Relaxed structures: Ti4GeSi7

A uniaxial stress strained Ti4GeSi7 along [001]. Positive strain is tensile. Indices refer to the conventional cell of the ordered crystal (C2). The atoms and the rest of the lattice relaxed, so that the only stress is the imposed one.

Ti4GeSi7 (C2), +1% uniaxial strain along [001], relaxed in r2SCAN (VASP):
{"group": "C2", "cell": {"a": 8.541, "b": 8.28, "c": 4.858, "beta": 90.04}, "sites": [["Ge", "2b", 0, 0.3362, 0.5], ["Si", "2a", 0, 0.158, 0], ["Si", "2a", 0, 0.8361, 0], ["Si", "2b", 0, 0.6668, 0.5], ["Si", "4c", 0.2466, 0.9142, 0.7573], ["Si", "4c", 0.2497, 0.5878, 0.7479], ["Ti", "2a", 0, 0.5016, 0], ["Ti", "2b", 0, 0.9985, 0.5], ["Ti", "4c", 0.2485, 0.7494, 0.2485]]}

Ti4GeSi7 (C2), +1% uniaxial strain along [001], relaxed in PBEsol (VASP):
{"group": "C2", "cell": {"a": 8.516, "b": 8.219, "c": 4.837, "beta": 90.02}, "sites": [["Ge", "2b", 0, 0.3352, 0.5], ["Si", "2a", 0, 0.1598, 0], ["Si", "2a", 0, 0.8345, 0], ["Si", "2b", 0, 0.6677, 0.5], ["Si", "4c", 0.2469, 0.9156, 0.7568], ["Si", "4c", 0.2496, 0.5864, 0.7478], ["Ti", "2a", 0, 0.5013, 0], ["Ti", "2b", 0, 0.9985, 0.5], ["Ti", "4c", 0.2486, 0.7494, 0.2486]]}

Ti4GeSi7 (C2), +2% uniaxial strain along [001], relaxed in r2SCAN (VASP):
{"group": "C2", "cell": {"a": 8.52, "b": 8.279, "c": 4.906, "beta": 90.04}, "sites": [["Ge", "2b", 0, 0.3359, 0.5], ["Si", "2a", 0, 0.1586, 0], ["Si", "2a", 0, 0.8356, 0], ["Si", "2b", 0, 0.6672, 0.5], ["Si", "4c", 0.2466, 0.9147, 0.7577], ["Si", "4c", 0.2497, 0.5874, 0.748], ["Ti", "2a", 0, 0.5015, 0], ["Ti", "2b", 0, 0.9985, 0.5], ["Ti", "4c", 0.2485, 0.7493, 0.2483]]}

Ti4GeSi7 (C2), +2% uniaxial strain along [001], relaxed in PBEsol (VASP):
{"group": "C2", "cell": {"a": 8.497, "b": 8.216, "c": 4.885, "beta": 90.02}, "sites": [["Ge", "2b", 0, 0.3349, 0.5], ["Si", "2a", 0, 0.1604, 0], ["Si", "2a", 0, 0.834, 0], ["Si", "2b", 0, 0.6681, 0.5], ["Si", "4c", 0.2468, 0.916, 0.7571], ["Si", "4c", 0.2497, 0.5859, 0.7478], ["Ti", "2a", 0, 0.5012, 0], ["Ti", "2b", 0, 0.9985, 0.5], ["Ti", "4c", 0.2486, 0.7494, 0.2484]]}

Ti4GeSi7 (C2), +3% uniaxial strain along [001], relaxed in r2SCAN (VASP):
{"group": "C2", "cell": {"a": 8.502, "b": 8.279, "c": 4.954, "beta": 90.03}, "sites": [["Ge", "2b", 0, 0.3356, 0.5], ["Si", "2a", 0, 0.1592, 0], ["Si", "2a", 0, 0.8351, 0], ["Si", "2b", 0, 0.6675, 0.5], ["Si", "4c", 0.2465, 0.9151, 0.758], ["Si", "4c", 0.2498, 0.5869, 0.7481], ["Ti", "2a", 0, 0.5013, 0], ["Ti", "2b", 0, 0.9985, 0.5], ["Ti", "4c", 0.2485, 0.7494, 0.2481]]}

Ti4GeSi7 (C2), +3% uniaxial strain along [001], relaxed in PBEsol (VASP):
{"group": "C2", "cell": {"a": 8.478, "b": 8.213, "c": 4.932, "beta": 90.02}, "sites": [["Ge", "2b", 0, 0.3347, 0.5], ["Si", "2a", 0, 0.1609, 0], ["Si", "2a", 0, 0.8336, 0], ["Si", "2b", 0, 0.6684, 0.5], ["Si", "4c", 0.2467, 0.9164, 0.7574], ["Si", "4c", 0.2497, 0.5855, 0.7479], ["Ti", "2a", 0, 0.5011, 0], ["Ti", "2b", 0, 0.9985, 0.5], ["Ti", "4c", 0.2486, 0.7495, 0.2482]]}

Ti4GeSi7 (C2), +3% uniaxial strain along [001], other dimensions held, relaxed in r2SCAN (VASP):
{"group": "C2", "cell": {"a": 8.564, "b": 8.281, "c": 4.954, "beta": 90.03}, "sites": [["Ge", "2b", 0, 0.3357, 0.5], ["Si", "2a", 0, 0.1589, 0], ["Si", "2a", 0, 0.8355, 0], ["Si", "2b", 0, 0.6672, 0.5], ["Si", "4c", 0.2464, 0.9148, 0.758], ["Si", "4c", 0.2498, 0.5872, 0.7481], ["Ti", "2a", 0, 0.5014, 0], ["Ti", "2b", 0, 0.9985, 0.5], ["Ti", "4c", 0.2484, 0.7494, 0.2482]]}

Ti4GeSi7 (C2), +3% uniaxial strain along [001], other dimensions held, relaxed in PBEsol (VASP):
{"group": "C2", "cell": {"a": 8.537, "b": 8.223, "c": 4.932, "beta": 90.03}, "sites": [["Ge", "2b", 0, 0.3348, 0.5], ["Si", "2a", 0, 0.1606, 0], ["Si", "2a", 0, 0.8339, 0], ["Si", "2b", 0, 0.6682, 0.5], ["Si", "4c", 0.2467, 0.9161, 0.7574], ["Si", "4c", 0.2497, 0.5858, 0.7479], ["Ti", "2a", 0, 0.5012, 0], ["Ti", "2b", 0, 0.9985, 0.5], ["Ti", "4c", 0.2485, 0.7494, 0.2483]]}
